Computed properties of La3Tl2Zn (P-3m1)

La3Tl2Zn was built from LaTl (Pm-3m) by replacing 33.3% of the Tl by Zn in an ordered pattern.

Method
r2SCAN: meta-GGA DFT (VASP), gave the structure
PBEsol: plane-wave DFT (VASP), relaxed for itself
PET-OMat-S: machine-learned potential, relaxed for itself
LDA: all-electron DFT (FLEUR), at the r2SCAN geometry

Computing times, on virtual CPUs of a shared Intel Xeon server
Method | k-points | One run
r2SCAN (VASP) | 8×8×6 | not given
PBEsol (VASP) | 8×8×6 | not given
LDA (FLEUR) | 8×8×6 | 7.5 min on 2 CPUs
PET-OMat-S | n/a | under 1 s on 1 CPU
One run is the wall time to compute the 6-atom cell from scratch, at fixed geometry with those k-points, plus any analysis of its bands, orbitals and charges, which differs between methods.

The density of states is a broadened average over interpolated bands, and can be 20% or more from the value at the Fermi level itself.

Structure
The crystal is trigonal (P-3m1). Its primitive cell in extended XYZ format, in Å:
6
Lattice="3.916 0 3.916 0 3.916 3.916 -3.9313 -3.9313 3.9313" pbc="T T T"
La -3.909 -3.909 3.909
La -0.005 -0.005 3.921
La -0.032 -0.032 7.864
Zn -1.971 -1.971 5.887
Tl 1.986 1.986 5.846
Tl -1.996 -1.996 1.996

Properties
Formation energy (eV/atom): r2SCAN gives −0.463, PBEsol gives −0.379, PET-OMat-S gives −0.374
Volume per atom (Å³): r2SCAN gives 30.14, PBEsol gives 28.65, PET-OMat-S gives 30.34
Bulk modulus (GPa): PET-OMat-S gives 42
Density of states within 0.4 eV of E_F (states/eV per atom): r2SCAN gives 0.86, PBEsol gives 0.95, LDA gives 1.01

It has no band gap in r2SCAN, and the states at the Fermi level are mainly La d. r2SCAN in the program GPAW has no result, as it didn't converge within the allowed steps. LDA in the program GPAW has no result, as it didn't converge within the allowed steps.

Stability
At 0 K, PET-OMat-S finds a vibration that is very soft or unstable. Its r2SCAN energy of mixing from LaTl and LaZn in the Pm-3m structure is +14 meV/atom.